Crystal record: Gd2Sn2O7 (Fd-3m)

The starting structure is Materials Project mp-17064.

VASP relaxed the atoms and the lattice in PBE+U, with PBE PAW potentials (O, Sn_d, Gd), a 520 eV cutoff, Gaussian smearing of 0.05 eV, U = 6 eV on Gd f and 4×4×4 k-points along the computed cell's own vectors. The spins are collinear and spin–orbit coupling is left out, so no moment has an orbital part. An atom's moment is the part within a sphere round it, so the atoms' moments needn't add up to the cell's. In a test, a search of spin orders like the one below ended with antiparallel spins for three in four known antiferromagnets, and with parallel ones for seven in eight ferromagnets.

Computing times, on virtual CPUs of a shared Intel Xeon server
Method | k-points | Work | Runs | Total CPU time
PBE+U (VASP) | 4×4×4 | 1 cell of 22 atoms, relaxed | 4 | 2.6 h
A total includes any relaxation, mostly from another method's geometry, and further runs for band edges, spin states, other properties or references, whose cells and meshes can differ.

The PBE+U formation energy is against the pure elements, each relaxed by the same method. It includes the fitted corrections of Wang et al. (2021) that the Materials Project uses: −0.687 eV for each O. In a test on known compounds, such values lay typically 0.05 eV per atom from measured enthalpies, and over 0.18 in one case of ten. It doesn't show whether the crystal is stable against other compounds.

The crystal is cubic, Fd-3m (No. 227, origin choice 1), with a = 10.593 Å. These and the sites are of the conventional cell, and the computed one has 22 atoms.

Element | Site | Position | Spin moment in PBE+U (μB)
O | 8b | 0, 0, 1/2 | −0.03
O | 48f | 0, 0, 0.2119 | −0.01
Sn | 16c | 0.1250, 0.1250, 0.1250 | 0.00
Gd | 16d | 0.1250, 0.1250, 0.6250 | 6.84

Property | Method and value
Net spin moment of the 22-atom cell | PBE+U gives 28.00 μB
Formation energy | PBE+U gives −2.985 eV/atom
Volume | PBE+U gives 13.51 Å³ per atom

In PBE+U the state given has parallel spins, and a gap at the computed k-points. Its spins started with sizes of 7 μB on Gd. The crystal was first relaxed from a start with parallel spins, and two other patterns of signs were then tried at that geometry. The first state is the one given. The nearest other had antiparallel spins that cancel, and lay within 1 meV per atom of Gd of it, above or below. So small a difference leaves the true order open. The relaxation kept the symmetry of the atoms and their starting spins. Any distortions of under 0.02 Å were then averaged out.

The measured lattice constant a is 10.459 Å (Pechkovskaya et al., 2022; the middle of 5 reports), while PBE+U gives 10.593 Å. The measured ordered moment of Gd is 6 μB at 0 K (Wills et al., 2006; it includes the orbital moment). The measured magnetic order is antiferromagnetic (quoted by Glazkov et al., 2006).